Computed properties of Na2HgF6 (Fm-3m)

Na2HgF6 was built from Cs2HgF6 (Fm-3m) by replacing Cs by Na.

r2SCAN: meta-GGA DFT (VASP), gave the structure
PBEsol: plane-wave DFT (VASP), relaxed for itself
PET-MAD-S 1.6: machine-learned potential, relaxed for itself
LDA: plane-wave DFT (Quantum ESPRESSO), relaxed for itself

Computing times, on virtual CPUs of a shared Intel Xeon server
Method | k-points | One run
r2SCAN (VASP) | 7×7×7 | not given
PBEsol (VASP) | 7×7×7 | not given
LDA (Quantum ESPRESSO) | 7×7×7 | 2.1 min on 1 CPU
PET-MAD-S 1.6 | n/a | under 1 s on 1 CPU
One run is the wall time to compute the 9-atom cell from scratch, at fixed geometry with those k-points, plus any analysis of its bands, orbitals and charges, which differs between methods.

A machine-learned potential finds that this structure, once disturbed, distorts and gains at least 136 meV per atom. Optical values are for the mean permittivity over polarisations, from direct transitions, broadened by 0.1 eV or more, and lack excitons, local fields and phonons. They have a k-mesh of their own (10×10×10), which can leave them a few per cent off. Free electrons have Gaussian fillings of 0.2 eV here, and an assumed damping of 0.1 eV. In tests on known metals, the reflectance of orange or red light was typically 5 points off, but up to 30 in coloured ones such as copper and gold. In tests on known crystals, the index and extinction at 193 nm were typically 0.1 off, and at times 0.6. The density of states is a broadened average over interpolated bands, and can be 20% or more from the value at the Fermi level itself.

The crystal is cubic (Fm-3m). Its primitive cell in fractional coordinates:
a, b, c = 5.639, 5.639, 5.639 Å; α, β, γ = 60°, 60°, 60°
F 0.7399 0.2601 0.2601
F 0.2601 0.7399 0.7399
F 0.2601 0.7399 0.2601
F 0.7399 0.2601 0.7399
F 0.2601 0.2601 0.7399
F 0.7399 0.7399 0.2601
Na 0.25 0.25 0.25
Na 0.75 0.75 0.75
Hg 0 0 0

Property | r2SCAN | PBEsol | PET-MAD-S 1.6 | LDA
Formation energy (eV/atom) | −1.718 | −1.593 | −1.776 | −1.741
Volume per atom (Å³) | 14.09 | 14.34 | 14.18 | 13.05
Reflectance at 589 nm (%) | 29.7 | 37.1 | n/a | n/a
Refractive index at 589 nm | 2.56 | 1.43 | n/a | n/a
Extinction coefficient at 193 nm | 0.18 | 0.35 | n/a | n/a
Density of states at E_F (states/eV per atom) | 0.74 | 0.76 | n/a | 0.67

It has no band gap in r2SCAN, and the states at the Fermi level are mainly F p and Hg d. The hybrid HSE06 in the program VASP has no result, as it failed a test of convergence. The hybrid HSE12s in the program VASP has no result, as it failed a test of convergence.

At 0 K, PET-MAD-S 1.6 finds it unstable, with imaginary vibration at the zone centre (down to 121i cm⁻¹).